Relaxed structures: BaGa2Al4

The outermost plane of Ga on both faces of a (110) film of BaGa2Al4 was replaced by Si, Ge or In. The film has 14 atoms in its cell. They relaxed, at the in-plane lattice that an earlier step gave it.

A (110) film of BaGa2Al4, about 9 Å thick (on the ordered crystal's own axes), relaxed in PBEsol:
14
Lattice="4.4298 0 0 0 7.6114 0 0 0 20.7679" pbc="T T F"
Ga 2.215 6.788 6.609
Al 0 5.593 7.355
Al 2.215 4.135 7.529
Ba 0 1.519 7.987
Al 2.215 6.388 9.173
Al 0 4.571 9.853
Ga 2.215 3.187 10.037
Ga 2.215 0.801 10.731
Al 0 7.029 10.914
Al 2.215 5.212 11.595
Ba 0 2.47 12.781
Al 2.215 7.465 13.239
Al 0 6.007 13.413
Ga 2.215 4.812 14.159

A (110) film of BaGa2Al4, about 9 Å thick (on the ordered crystal's own axes), relaxed in r2SCAN:
14
Lattice="4.4298 0 0 0 7.6114 0 0 0 20.7679" pbc="T T F"
Ga 2.215 6.739 6.601
Al 0 5.57 7.335
Al 2.215 4.144 7.551
Ba 0 1.513 7.913
Al 2.215 6.382 9.172
Al 0 4.582 9.841
Ga 2.215 3.193 10.049
Ga 2.215 0.795 10.719
Al 0 7.018 10.927
Al 2.215 5.217 11.596
Ba 0 2.476 12.854
Al 2.215 7.456 13.217
Al 0 6.03 13.433
Ga 2.215 4.861 14.166

A (110) film of BaGa2Al4, about 9 Å thick (on the ordered crystal's own axes), with Si for the outermost Ga, relaxed in PBEsol:
14
Lattice="4.4298 0 0 0 7.6114 0 0 0 20.5506" pbc="T T F"
Si 2.215 6.679 6.661
Al 0 5.539 7.211
Al 2.215 4.055 7.363
Ba 0 1.449 7.848
Al 2.215 6.414 9.096
Al 0 4.556 9.729
Ga 2.215 3.164 9.888
Ga 2.215 0.824 10.662
Al 0 7.044 10.821
Al 2.215 5.186 11.455
Ba 0 2.539 12.703
Al 2.215 7.545 13.187
Al 0 6.061 13.34
Si 2.215 4.921 13.889

A (110) film of BaGa2Al4, about 9 Å thick (on the ordered crystal's own axes), with Si for the outermost Ga, relaxed in r2SCAN:
14
Lattice="4.4298 0 0 0 7.6114 0 0 0 20.5506" pbc="T T F"
Si 2.215 6.632 6.639
Al 0 5.498 7.168
Al 2.215 4.059 7.403
Ba 0 1.435 7.797
Al 2.215 6.386 9.08
Al 0 4.571 9.713
Ga 2.215 3.183 9.918
Ga 2.215 0.805 10.632
Al 0 7.029 10.838
Al 2.215 5.214 11.471
Ba 0 2.553 12.753
Al 2.215 7.54 13.148
Al 0 6.102 13.383
Si 2.215 4.968 13.911

A (110) film of BaGa2Al4, about 9 Å thick (on the ordered crystal's own axes), with Ge for the outermost Ga, relaxed in PBEsol:
14
Lattice="4.4298 0 0 0 7.6114 0 0 0 20.5506" pbc="T T F"
Ge 2.215 6.719 6.573
Al 0 5.502 7.204
Al 2.215 4.027 7.367
Ba 0 1.451 7.878
Al 2.215 6.391 9.074
Al 0 4.561 9.734
Ga 2.215 3.177 9.906
Ga 2.215 0.811 10.645
Al 0 7.039 10.817
Al 2.215 5.209 11.476
Ba 0 2.537 12.672
Al 2.215 7.573 13.184
Al 0 6.098 13.346
Ge 2.215 4.88 13.977

A (110) film of BaGa2Al4, about 9 Å thick (on the ordered crystal's own axes), with Ge for the outermost Ga, relaxed in r2SCAN:
14
Lattice="4.4298 0 0 0 7.6114 0 0 0 20.5506" pbc="T T F"
Ge 2.215 6.678 6.557
Al 0 5.469 7.161
Al 2.215 4.037 7.404
Ba 0 1.437 7.824
Al 2.215 6.368 9.063
Al 0 4.577 9.715
Ga 2.215 3.195 9.93
Ga 2.215 0.794 10.621
Al 0 7.023 10.836
Al 2.215 5.232 11.488
Ba 0 2.552 12.727
Al 2.215 7.562 13.147
Al 0 6.131 13.389
Ge 2.215 4.922 13.993

A (110) film of BaGa2Al4, about 9 Å thick (on the ordered crystal's own axes), with In for the outermost Ga, relaxed in PBEsol:
14
Lattice="4.4298 0 0 0 7.6114 0 0 0 20.5506" pbc="T T F"
In 2.215 6.898 6.154
Al 0 5.6 7.343
Al 2.215 4.153 7.46
Ba 0 1.58 7.953
Al 2.215 6.392 9.019
Al 0 4.562 9.801
Ga 2.215 3.199 9.958
Ga 2.215 0.79 10.592
Al 0 7.038 10.75
Al 2.215 5.208 11.531
Ba 0 2.408 12.597
Al 2.215 7.447 13.091
Al 0 6 13.207
In 2.215 4.702 14.397

A (110) film of BaGa2Al4, about 9 Å thick (on the ordered crystal's own axes), with In for the outermost Ga, relaxed in r2SCAN:
14
Lattice="4.4298 0 0 0 7.6114 0 0 0 20.5506" pbc="T T F"
In 2.215 6.842 6.11
Al 0 5.593 7.341
Al 2.215 4.174 7.487
Ba 0 1.581 7.893
Al 2.215 6.394 9.018
Al 0 4.572 9.792
Ga 2.215 3.204 9.968
Ga 2.215 0.784 10.582
Al 0 7.028 10.759
Al 2.215 5.206 11.533
Ba 0 2.408 12.658
Al 2.215 7.426 13.063
Al 0 6.007 13.209
In 2.215 4.758 14.441
